ZrRu2SiGe (Pmmn)

This crystal was built from ZrRu2Si2 (I4/mmm) by making a 2 + 2 superlattice of Si and Ge (100) planes (on the ordered crystal's own axes).

The geometry is from r2SCAN (our DFT code, 500 eV cutoff) under symmetry constraints. Values from the hybrid HSE06 (our DFT code), PBEsol (our DFT code) and the machine-learned potential PET-OMAD-S follow a separate relaxation.

Computing times, on virtual CPUs of a shared Intel Xeon server
Method | k-points | One run
r2SCAN (our DFT code) | 8×4×4 | 3.2 min on 2 CPUs
r2SCAN (GPAW) | 8×4×4 | not given
PBEsol (our DFT code) | 8×4×4 | 3.9 min on 1 CPU
HSE06 (our DFT code) | 8×4×4 | 2.4 min on 12 CPUs
PET-OMAD-S | n/a | under 1 s on 1 CPU
PBEsol+DMFT (w2dynamics) | 8×4×4 | not given
One run is the wall time to compute the 20-atom cell from scratch, at fixed geometry with those k-points, plus any analysis of its bands, orbitals and charges, which differs between methods. DMFT's k-points and times are for primitive cells, which can have fewer atoms, and one run covers its bands and all the iterations of its loop.

HSE06 tends to make a metal's bands too wide and its moments too large, so a GGA is often nearer to measurement. The density of states is a broadened average over interpolated bands, and can be 20% or more from the value at the Fermi level itself. A review of the runs doubts the density of states from r2SCAN (our DFT code), PBEsol (our DFT code) and HSE06 (our DFT code), as the k-mesh, or the interpolation on it, may be too coarse.

Orthorhombic, Pmmn (No. 59, origin choice 1), with a = 4.107 Å, b = 9.476 Å, c = 8.261 Å
Ge 4e (0, 0.374, 0.628)
Si 4e (0, 0.374, 0.122)
Zr 2a (0, 0, 0.640), 2a (0, 0, 0.111)
Ru 4e (0, 0.257, 0.371), 4e (0, 0.245, 0.878)

Property | r2SCAN | HSE06 | PBEsol | PET-OMAD-S
Formation energy (eV/atom) | −0.669 | −0.795 | −0.640 | −0.645
Volume per atom (Å³) | 16.08 | 15.89 | 15.85 | 15.80
Bulk modulus (GPa) | n/a | n/a | 189 | 175
Density of states within 0.4 eV of E_F (states/eV per atom) | 0.41 | 0.29 | 0.49 | n/a
Shear modulus (GPa) | n/a | n/a | 68 | 61
Debye temperature from elasticity (K) | n/a | n/a | 381 | 360

It has no band gap in r2SCAN, and the states at the Fermi level are mainly Ru d and Zr d. It has none in HSE06 either. Dynamical mean-field theory (PBEsol+DMFT in w2dynamics; U = 4.7 eV and J = 0.62 eV on Ru d) describes the paramagnet at 600 K. Such results depend on U and J. The paramagnet is a Fermi liquid. It has a mass enhancement of 1.1 and no large unscreened d moment.

At 0 K, PBEsol finds no imaginary vibration at the zone centre.